Relaxed structures: La2Pd4GaAs3

One point defect at a time was put into La2Pd4GaAs3: As-on-Pd antisite (site 2 of 3); Ga-on-La antisite; B interstitial. The perfect cell has 30 atoms. Its lattice was held, and the atoms relaxed.

La2Pd4GaAs3 (P-4m2), relaxed in r2SCAN:
{"group": "P-4m2", "cell": {"a": 4.351, "c": 10.308}, "sites": [["As", "1d", 0, 0, 0.5], ["As", "2g", 0, 0.5, 0.1344], ["Ga", "1c", 0.5, 0.5, 0.5], ["La", "2g", 0, 0.5, 0.7553], ["Pd", "1a", 0, 0, 0], ["Pd", "1b", 0.5, 0.5, 0], ["Pd", "2g", 0, 0.5, 0.3744]]}

La2Pd4GaAs3 (P-4m2), relaxed in PBEsol:
{"group": "P-4m2", "cell": {"a": 4.301, "c": 10.244}, "sites": [["As", "1d", 0, 0, 0.5], ["As", "2g", 0, 0.5, 0.1338], ["Ga", "1c", 0.5, 0.5, 0.5], ["La", "2g", 0, 0.5, 0.7546], ["Pd", "1a", 0, 0, 0], ["Pd", "1b", 0.5, 0.5, 0], ["Pd", "2g", 0, 0.5, 0.3727]]}

A neutral As-on-Pd antisite (site 2 of 3) in La2Pd4GaAs3 (P-4m2), 30-atom cell, relaxed in r2SCAN:
30
Lattice="4.3509 4.3509 0 -4.3509 8.7019 0 0 0 10.3081" pbc="T T T"
As 2.17 2.622 0.041
Pd 0.089 4.19 0.013
Pd -0.123 12.902 0.014
As -2.231 8.501 1.323
As -2.181 4.365 1.44
As 2.158 4.713 1.5
La 0.054 2.201 2.55
La -0.04 10.841 2.496
La -0.033 6.563 2.615
Pd -2.197 8.69 3.762
Pd 2.212 4.308 3.911
Pd 2.163 8.696 3.898
As 0.005 4.345 5.145
Ga -2.225 6.56 5.149
As -0.046 8.738 5.14
Ga -2.16 10.803 5.131
Ga 2.194 6.51 5.152
As -4.307 8.695 5.157
Pd 0.033 2.157 6.439
Pd -0.023 6.552 6.391
Pd -0.032 10.884 6.477
La -2.142 4.318 7.681
La 2.144 4.299 7.683
La -2.174 8.708 7.871
As -0.203 2.068 8.871
As 0.046 6.47 8.853
As 0.249 10.791 8.901
Pd -1.974 6.372 10.304
Pd 2.096 6.722 10.267
Pd -0.076 8.673 10.299

A neutral As-on-Pd antisite (site 2 of 3) in La2Pd4GaAs3 (P-4m2), 30-atom cell, relaxed in PBEsol:
30
Lattice="4.3006 4.3006 0 -4.3006 8.6012 0 0 0 10.2438" pbc="T T T"
As 2.185 2.429 0.014
Pd 0.101 4.155 0.003
Pd -2.005 6.349 0
Pd -0.118 12.765 0.004
As -2.206 8.443 1.334
As -2.15 4.322 1.406
As 2.137 4.611 1.472
La 0.036 2.175 2.542
La -0.03 10.726 2.531
La -0.024 6.483 2.587
Pd -2.163 8.603 3.751
Pd 2.147 8.597 3.843
Pd 2.17 4.266 3.859
As 0.001 4.295 5.12
Ga 2.164 6.439 5.12
Ga -2.176 6.477 5.113
As -4.272 8.602 5.119
As -0.027 8.619 5.109
Ga -2.149 10.704 5.112
Pd 0.02 2.137 6.427
Pd -0.011 6.465 6.388
Pd -0.022 10.759 6.423
La -2.122 4.273 7.645
La 2.122 4.254 7.645
La -2.142 8.613 7.764
As -0.196 2.052 8.835
As 0.026 6.407 8.825
As 0.238 10.687 8.822
Pd 2.063 6.605 10.221
Pd -0.071 8.607 10.236

A neutral Ga-on-La antisite in La2Pd4GaAs3 (P-4m2), 30-atom cell, relaxed in r2SCAN:
30
Lattice="4.3509 4.3509 0 -4.3509 8.7019 0 0 0 10.3081" pbc="T T T"
Pd 0.006 4.35 0.038
Pd 4.345 4.352 0.038
Pd 2.164 6.525 0.029
Pd 0 8.702 0.001
Pd -2.164 10.879 0.029
As 2.175 4.351 1.388
As -2.147 8.667 1.393
As 2.147 8.737 1.393
Ga 0 2.175 2.213
La 0.015 6.486 2.552
La -0.015 10.918 2.552
Pd 2.175 4.351 3.877
Pd -2.145 8.683 3.872
Pd 2.145 8.721 3.872
As 0.006 0.009 5.145
Ga 2.099 2.166 5.118
As -0.006 4.342 5.145
Ga 2.252 6.535 5.118
Ga -2.175 6.526 5.182
As 0 8.702 5.193
Pd 0 2.175 6.501
Pd 0.022 6.512 6.454
Pd -0.022 10.892 6.454
La -2.171 4.35 7.777
La 2.175 4.351 7.776
La -2.18 8.703 7.777
As 0.013 6.521 8.939
As -0.013 10.883 8.939
As 0 2.175 8.951
Pd -2.175 6.526 10.288

A neutral Ga-on-La antisite in La2Pd4GaAs3 (P-4m2), 30-atom cell, relaxed in PBEsol:
30
Lattice="4.3006 4.3006 0 -4.3006 8.6012 0 0 0 10.2438" pbc="T T T"
Pd 0.003 4.307 0.029
Pd 2.136 6.455 0.025
Pd 0 8.601 0
Pd -2.136 10.747 0.025
Pd -0.003 12.895 0.029
As 2.15 4.301 1.367
As -2.132 8.572 1.378
As 2.132 8.63 1.378
Ga 0 2.15 2.29
La 0.012 6.419 2.54
La -0.012 10.784 2.54
Pd 2.15 4.301 3.824
Pd -2.126 8.587 3.829
Pd 2.126 8.615 3.829
As 0.001 0.01 5.109
Ga 2.084 2.146 5.093
As -0.001 4.29 5.109
Ga -2.15 6.451 5.144
Ga 2.216 6.455 5.093
As 0 8.601 5.152
Pd 0.019 6.439 6.428
Pd -0.019 10.764 6.428
Pd 0 2.15 6.476
La -2.146 4.3 7.719
La 2.15 4.301 7.719
La -2.154 8.602 7.719
As 0 2.15 8.905
As 0.011 6.447 8.883
As -0.011 10.755 8.883
Pd -2.15 6.451 10.225

A neutral B interstitial in La2Pd4GaAs3 (P-4m2), 30-atom cell, relaxed in r2SCAN:
31
Lattice="4.3509 4.3509 0 -4.3509 8.7019 0 0 0 10.3081" pbc="T T T"
Pd 0.031 4.288 0.092
Pd 2.234 6.478 0.087
Pd -2.115 10.862 0.074
Pd 0 12.968 0.063
As 1.578 9.219 1.323
As 2.181 4.336 1.445
B -1.396 3.57 1.535
As -2.211 8.693 1.457
La 0.011 6.484 2.466
La 0.16 1.999 2.745
La -0.118 10.986 2.747
Pd -2.077 4.221 3.636
Pd 2.163 4.346 3.96
Pd -2.067 8.596 3.955
Ga -2.128 6.358 5.117
As -0.048 4.313 5.163
Ga 2.169 6.551 5.167
As -4.312 8.691 5.238
As 0.156 8.657 5.152
Ga -2.172 10.839 5.259
Pd 0.055 10.822 6.426
Pd -0.036 2.184 6.493
Pd 0.006 6.481 6.46
La -2.173 8.676 7.703
La 2.195 4.315 7.798
La 2.192 8.66 7.863
As 0.077 6.438 8.931
As -0.007 10.88 8.885
As 0.043 2.113 8.96
Pd -0.249 8.658 10.124
Pd -2.129 6.699 10.172

A neutral B interstitial in La2Pd4GaAs3 (P-4m2), 30-atom cell, relaxed in PBEsol:
31
Lattice="4.3006 4.3006 0 -4.3006 8.6012 0 0 0 10.2438" pbc="T T T"
Pd -0.003 4.249 0.09
Pd 2.178 6.433 0.081
Pd -2.102 10.733 0.064
Pd 0.001 12.832 0.057
As 1.574 9.133 1.331
As 2.149 4.289 1.415
As -2.174 8.59 1.432
B -1.377 3.504 1.559
La 0.015 6.412 2.466
La 0.171 1.963 2.73
La -0.123 10.865 2.727
Pd -2.052 4.168 3.626
Pd 2.146 4.287 3.902
Pd -2.053 8.505 3.904
As -0.029 4.256 5.132
Ga -2.108 6.297 5.08
Ga 2.155 6.456 5.138
As 0.139 8.558 5.115
As -4.265 8.587 5.206
Ga -2.145 10.715 5.228
Pd 0.007 6.407 6.424
Pd 0.054 10.7 6.405
Pd -0.027 2.15 6.478
La -2.144 8.577 7.657
La 2.165 4.265 7.754
La 2.165 8.559 7.785
As -0.01 10.752 8.839
As 0.035 2.092 8.921
As 0.073 6.356 8.865
Pd -2.105 6.617 10.095
Pd -0.208 8.544 10.074
